Tetragonal NbWMo2Ru2Al2 from first principles

This crystal was derived from NbMoRuAl (F-43m; itself made from NbRu2Al by substitution) by making a 1 + 1 superlattice of Nb and W (001) planes.

GPAW relaxed the cell in PBEsol, with GPAW's PBE PAW data sets, plane waves to 550 eV, Gaussian smearing of 0.1 eV. A copy was also relaxed with the machine-learned potential MACE-MPA-0.

Computing times, on virtual CPUs of a shared server
Method | k-points | One run
PBEsol (GPAW) | 8×8×6 | 2.1 min on 4 CPUs
r2SCAN (VASP) | 8×8×6 | not given
MACE-MPA-0 | n/a | under 1 s on 1 CPU
One run is the wall time to compute the 8-atom cell from scratch, at fixed geometry with those k-points, plus any analysis of its bands, orbitals and charges, which differs between methods.

The density of states is a broadened average over interpolated bands, and can be 20% or more from the value at the Fermi level itself.

The crystal is tetragonal, P-4m2 (No. 115), with a = 4.370 Å, c = 6.199 Å. Its sites are Al 1a (0, 0, 0), 1c (1/2, 1/2, 1/2); W 1b (1/2, 1/2, 0); Nb 1d (0, 0, 1/2); Mo 2g (0, 1/2, 0.245); Ru 2g (1/2, 0, 0.249).

Property | PBEsol | MACE-MPA-0
Formation energy (eV/atom) | −0.191 | −0.234
Volume per atom (Å³) | 14.80 | 15.17
Bulk modulus (GPa) | n/a | 241
Density of states within 0.4 eV of E_F (states/eV per atom) | 0.89 | n/a

It has no band gap in PBEsol, and the states at the Fermi level are mainly Mo d and Ru d.

At 0 K, MACE-MPA-0 finds no imaginary vibration in a supercell of 64 atoms.